Relaxed structures: InGa5Sb6

One point defect at a time was put into InGa5Sb6: Ga vacancy (site 2 of 3); Sb vacancy (site 2 of 4); Ga interstitial. The perfect cell has 24 atoms. Its lattice was held, and the atoms relaxed.

InGa5Sb6 (R3), relaxed in r2SCAN:
{"group": "R3", "cell": {"a": 7.569, "c": 21.626}, "sites": [["Ga", "3a", 0, 0, 0.3359], ["Ga", "3a", 0, 0, 0.9983], ["Ga", "9b", 0.0045, 0.3372, 0.8335], ["In", "3a", 0, 0, 0.6665], ["Sb", "3a", 0, 0, 0.1222], ["Sb", "3a", 0, 0, 0.4601], ["Sb", "3a", 0, 0, 0.7961], ["Sb", "9b", 0.0174, 0.3365, 0.9567]]}

A neutral Ga vacancy (site 2 of 3) in InGa5Sb6 (R3), 24-atom cell, relaxed in r2SCAN:
23
Lattice="-7.5694 0 0 3.7847 -6.5553 0 3.7847 -2.1851 14.4174" pbc="T T T"
In -3.785 -2.185 0.05
Sb -1.314 -6.421 0.957
Sb 2.433 -4.483 0.957
Sb -1.119 -2.207 0.957
Ga -1.23 -6.477 3.659
Ga 2.44 -4.382 3.659
Ga -1.21 -2.251 3.659
Sb 3.785 -6.555 4.479
Sb -3.785 -2.185 4.507
Sb 0 -4.37 4.759
Ga -3.785 -2.185 7.248
In 3.785 -6.555 7.353
Sb -0.961 -6.288 8.049
Sb 2.141 -4.243 8.049
Sb -1.181 -2.579 8.049
Ga -1.229 -6.553 10.707
Ga 2.505 -4.343 10.707
Ga -1.276 -2.215 10.707
Sb 3.785 -6.555 11.605
Sb 0 -4.37 11.657
Sb -3.785 -2.185 11.689
Ga 3.785 -6.555 14.307
Ga -3.785 -2.185 14.393

A neutral Ga vacancy (site 2 of 3) in InGa5Sb6 (R3), 24-atom cell, relaxed in PBEsol:
23
Lattice="-7.541 0 0 3.7705 -6.5307 0 3.7705 -2.1769 14.3567" pbc="T T T"
In -3.77 -2.177 0.083
Sb -1.31 -6.384 0.962
Sb 2.414 -4.473 0.962
Sb -1.103 -2.204 0.962
Ga -1.218 -6.439 3.663
Ga 2.415 -4.366 3.663
Ga -1.197 -2.256 3.663
Sb 3.771 -6.531 4.476
Sb -3.771 -2.177 4.494
Sb 0 -4.354 4.827
Ga -3.771 -2.177 7.23
In 3.771 -6.531 7.347
Sb -0.918 -6.191 7.98
Sb 2.05 -4.23 7.98
Sb -1.132 -2.64 7.98
Ga -1.216 -6.514 10.637
Ga 2.479 -4.327 10.637
Ga -1.262 -2.221 10.637
Sb 3.771 -6.531 11.52
Sb 0 -4.354 11.63
Sb -3.77 -2.177 11.612
Ga 3.77 -6.531 14.217
Ga -3.77 -2.177 14.318

A neutral Sb vacancy (site 2 of 4) in InGa5Sb6 (R3), 24-atom cell, relaxed in r2SCAN:
23
Lattice="-7.5694 0 0 3.7847 -6.5553 0 3.7847 -2.1851 14.4174" pbc="T T T"
Ga -3.646 -6.545 0.041
In -3.857 -2.067 0.059
Sb -1.132 -2.19 0.847
Sb 2.444 -4.472 0.878
Sb -1.287 -6.386 1.26
Ga 3.037 -4.36 3.481
Ga -1.241 -2.376 3.496
Sb 4.088 -6.592 4.404
Sb -3.817 -1.962 4.42
Ga -1.151 -4.717 4.622
Ga -0.22 -4.685 7.045
Ga -3.908 -2.374 7.074
In 3.656 -6.729 7.185
Sb 2.278 -4.436 8.032
Sb -1.451 -2.514 8.052
Sb -1.276 -6.81 8.202
Ga 2.449 -4.431 10.733
Ga -1.34 -2.296 10.727
Ga -1.294 -6.676 10.848
Sb 3.714 -6.645 11.641
Sb -0.057 -4.443 11.646
Sb -3.812 -2.292 11.754
Ga 3.692 -6.646 14.341

A neutral Sb vacancy (site 2 of 4) in InGa5Sb6 (R3), 24-atom cell, relaxed in PBEsol:
23
Lattice="-7.541 0 0 3.7705 -6.5307 0 3.7705 -2.1769 14.3567" pbc="T T T"
Ga -3.611 -6.453 0.117
In -3.818 -2.015 0.146
Sb 2.42 -4.409 0.922
Sb -1.091 -2.147 0.871
Sb -1.239 -6.283 1.382
Ga 2.979 -4.367 3.547
Ga -1.386 -2.439 3.507
Ga -1.155 -4.979 4.304
Sb 4.043 -6.675 4.368
Sb -3.923 -1.881 4.403
Ga -0.185 -4.704 6.825
Ga -3.898 -2.344 7.054
In 3.667 -6.694 7.164
Sb -1.411 -2.538 7.948
Sb 2.258 -4.412 7.995
Sb -1.241 -6.742 8.178
Ga -1.317 -2.294 10.63
Ga 2.451 -4.39 10.709
Ga -1.255 -6.623 10.834
Sb 3.711 -6.619 11.576
Sb -0.043 -4.389 11.66
Sb -3.754 -2.264 11.742
Ga 3.682 -6.595 14.27

A neutral Ga interstitial in InGa5Sb6 (R3), 24-atom cell, relaxed in r2SCAN:
25
Lattice="-7.5694 0 0 3.7847 -6.5553 0 3.7847 -2.1851 14.4174" pbc="T T T"
Ga -3.779 -6.555 0.018
Sb -1.302 -6.453 0.898
Sb 2.441 -4.47 0.9
Sb -1.127 -2.207 0.897
Ga -1.264 -6.58 3.551
Ga 2.466 -4.356 3.556
Ga -1.2 -2.235 3.554
Sb 3.768 -6.541 4.367
Sb -3.748 -2.203 4.43
Sb -0.019 -4.425 4.537
Ga 1.265 -2.176 6.031
In 3.704 -6.39 7.22
Ga -3.67 -2.168 7.161
Ga -0.055 -4.446 7.263
Sb -1.198 -6.623 8.16
Sb 2.432 -4.146 8.204
Sb -1.255 -2.24 8.16
Ga -1.256 -6.603 10.841
Ga -1.268 -2.19 10.841
Ga 2.528 -4.332 10.881
Sb -0.011 -4.388 11.604
Sb 3.783 -6.556 11.665
Sb -3.768 -2.184 11.76
Ga 3.784 -6.561 14.343
In 0.005 -4.381 14.411

A neutral Ga interstitial in InGa5Sb6 (R3), 24-atom cell, relaxed in PBEsol:
25
Lattice="-7.541 0 0 3.7705 -6.5307 0 3.7705 -2.1769 14.3567" pbc="T T T"
Ga -3.762 -6.529 0.025
Sb -1.293 -6.431 0.895
Sb 2.43 -4.451 0.899
Sb -1.121 -2.202 0.892
Ga -1.268 -6.57 3.541
Ga 2.445 -4.327 3.547
Ga -1.18 -2.233 3.544
Sb 3.746 -6.509 4.348
Sb -3.723 -2.199 4.401
Sb -0.026 -4.423 4.522
Ga 1.251 -2.155 6.009
Ga -3.626 -2.162 7.115
In 3.671 -6.324 7.192
Ga -0.064 -4.452 7.236
Sb -1.213 -6.628 8.118
Sb -1.217 -2.223 8.121
Sb 2.405 -4.088 8.181
Ga -1.253 -6.591 10.792
Ga 2.519 -4.315 10.848
Ga -1.257 -2.185 10.794
Sb -0.015 -4.381 11.549
Sb 3.769 -6.534 11.608
Sb -3.747 -2.177 11.714
Ga 3.771 -6.538 14.276
In 0.006 -4.367 14.349
